Relaxed structures: Li

In pure Li, every Li atom was replaced by Mg, Sc, Cu or Cd. Each began in the structure of Li, and the atoms and the lattice relaxed within its symmetry.

Li (Fm-3m), relaxed in PBEsol+SOC (VASP):
{"group": "Fm-3m", "cell": {"a": 4.313}, "sites": [["Li", "4a", 0, 0, 0]]}

Mg (Fm-3m), relaxed in AM05 (SIESTA):
{"group": "Fm-3m", "cell": {"a": 4.49}, "sites": [["Mg", "4a", 0, 0, 0]]}

Sc (Fm-3m), relaxed in PBE (GPAW):
{"group": "Fm-3m", "cell": {"a": 4.617}, "sites": [["Sc", "4a", 0, 0, 0]]}

Sc (Fm-3m), relaxed in AM05 (SIESTA):
{"group": "Fm-3m", "cell": {"a": 4.565}, "sites": [["Sc", "4a", 0, 0, 0]]}

Cd (Fm-3m), relaxed in PBEsol+SOC (VASP):
{"group": "Fm-3m", "cell": {"a": 4.382}, "sites": [["Cd", "4a", 0, 0, 0]]}

Cd (Fm-3m), relaxed in AM05 (SIESTA):
{"group": "Fm-3m", "cell": {"a": 4.362}, "sites": [["Cd", "4a", 0, 0, 0]]}
